Relaxed structures: Sn2S3Te

In Sn2S3Te, every Sn atom was replaced by Ge, Zr or Hf. Each began in the structure of Sn2S3Te, and the atoms and the lattice relaxed within its symmetry.

Hf2S3Te (P3m1), relaxed in PBE+D3(BJ) (GPAW):
{"group": "P3m1", "cell": {"a": 3.662, "c": 12.196}, "sites": [["Hf", "1b", "1/3", "2/3", 0.3664], ["Hf", "1c", "2/3", "1/3", 0.8997], ["S", "1a", 0, 0, 0.011], ["S", "1a", 0, 0, 0.4847], ["S", "1c", "2/3", "1/3", 0.2491], ["Te", "1b", "1/3", "2/3", 0.7391]]}

Zr2S3Te (P3m1), held on the lattice of Sn2S3Te, relaxed in PBE+D3(BJ) (GPAW):
{"group": "P3m1", "cell": {"a": 3.743, "c": 12.075}, "sites": [["S", "1a", 0, 0, 0.01], ["S", "1a", 0, 0, 0.4834], ["S", "1c", "2/3", "1/3", 0.2495], ["Te", "1b", "1/3", "2/3", 0.7398], ["Zr", "1b", "1/3", "2/3", 0.366], ["Zr", "1c", "2/3", "1/3", 0.9013]]}
